Relaxed structures: Rh2O3

In Rh2O3, one Rh atom in 16 was replaced by Co, Ni or Pt. All runs used one cell of 40 atoms, in which the atoms and the lattice relaxed.

Ni substituting for Rh in Rh2O3 (R-3c), 1 in 16, spin-polarized, relaxed in PBEsol (Quantum ESPRESSO):
{"group": "R3", "cell": {"a": 10.211, "c": 13.798}, "sites": [["Ni", "3a", 0, 0, 0.1477], ["O", "9b", 0.0001, 0.3487, 0.2498], ["O", "9b", 0.0009, 0.6513, 0.7504], ["O", "9b", 0.0168, 0.8328, 0.5839], ["O", "9b", 0.0177, 0.1805, 0.0841], ["O", "9b", 0.1505, 0, 0.7503], ["O", "9b", 0.1511, 0.1477, 0.2484], ["O", "9b", 0.1673, 0.6838, 0.5837], ["O", "9b", 0.1673, 0.4838, 0.0831], ["Rh", "3a", 0, 0, 0.3453], ["Rh", "3a", 0, 0, 0.6509], ["Rh", "3a", 0, 0, 0.8496], ["Rh", "9b", 0.0003, 0.4997, 0.1509], ["Rh", "9b", 0.0003, 0.5006, 0.6511], ["Rh", "9b", 0.0032, 0.5028, 0.8496], ["Rh", "9b", 0.166, 0.3344, 0.6835]]}

Pt substituting for Rh in Rh2O3 (R-3c), 1 in 16, spin-polarized, relaxed in PBEsol (Quantum ESPRESSO):
{"group": "R3", "cell": {"a": 10.273, "c": 13.853}, "sites": [["O", "9b", 0.0004, 0.351, 0.25], ["O", "9b", 0.0012, 0.849, 0.2508], ["O", "9b", 0.016, 0.1852, 0.0829], ["O", "9b", 0.0171, 0.8341, 0.5831], ["O", "9b", 0.0172, 0.6835, 0.0833], ["O", "9b", 0.1496, 0.0002, 0.7501], ["O", "9b", 0.1663, 0.6834, 0.5834], ["O", "9b", 0.1667, 0.4835, 0.0832], ["Pt", "3a", 0, 0, 0.1501], ["Rh", "3a", 0, 0, 0.3506], ["Rh", "3a", 0, 0, 0.6506], ["Rh", "3a", 0, 0, 0.8496], ["Rh", "9b", 0.001, 0.501, 0.3492], ["Rh", "9b", 0.1666, 0.8332, 0.4837], ["Rh", "9b", 0.1667, 0.3336, 0.9837], ["Rh", "9b", 0.1675, 0.3356, 0.1829]]}
